Relaxed structures: ZrSSe

In ZrSSe, every Zr atom was replaced by Ti, Ge, Hf or Pt. Each began in the structure of ZrSSe, and the atoms and the lattice relaxed within its symmetry.

PtSSe (P-3m1), relaxed in PBE+D3(BJ) (VASP):
{"group": "P-3m1", "cell": {"a": 3.673, "c": 9.448}, "sites": [["Pt", "1a", 0, 0, 0], ["Pt", "1b", 0, 0, 0.5], ["S", "2d", "1/3", "2/3", 0.6231], ["Se", "2d", "1/3", "2/3", 0.1407]]}

TiSSe (P-3m1), held on the lattice of ZrSSe, relaxed in PBE+D3(BJ) (VASP):
{"group": "P-3m1", "cell": {"a": 3.683, "c": 11.772}, "sites": [["S", "2d", "1/3", "2/3", 0.6106], ["Se", "2d", "1/3", "2/3", 0.1262], ["Ti", "1a", 0, 0, 0], ["Ti", "1b", 0, 0, 0.5]]}
